Relaxed structures: Al3PAsSb

In Al3PAsSb, every Al atom was replaced by B, Ga or In. Each began in the structure of Al3PAsSb, and the atoms and the lattice relaxed within its symmetry.

B3PAsSb (P3m1), relaxed in PBE (VASP):
{"group": "P3m1", "cell": {"a": 3.458, "c": 8.497}, "sites": [["As", "1b", "1/3", "2/3", 0.5722], ["B", "1a", 0, 0, 0.0255], ["B", "1b", "1/3", "2/3", 0.3253], ["B", "1c", "2/3", "1/3", 0.6522], ["P", "1a", 0, 0, 0.253], ["Sb", "1c", "2/3", "1/3", 0.9218]]}

Ga3PAsSb (P3m1), held on the lattice of Al3PAsSb, relaxed in PBE (VASP):
{"group": "P3m1", "cell": {"a": 4.113, "c": 10.111}, "sites": [["As", "1b", "1/3", "2/3", 0.5735], ["Ga", "1a", 0, 0, 0.0216], ["Ga", "1b", "1/3", "2/3", 0.3267], ["Ga", "1c", "2/3", "1/3", 0.6535], ["P", "1a", 0, 0, 0.2564], ["Sb", "1c", "2/3", "1/3", 0.9183]]}
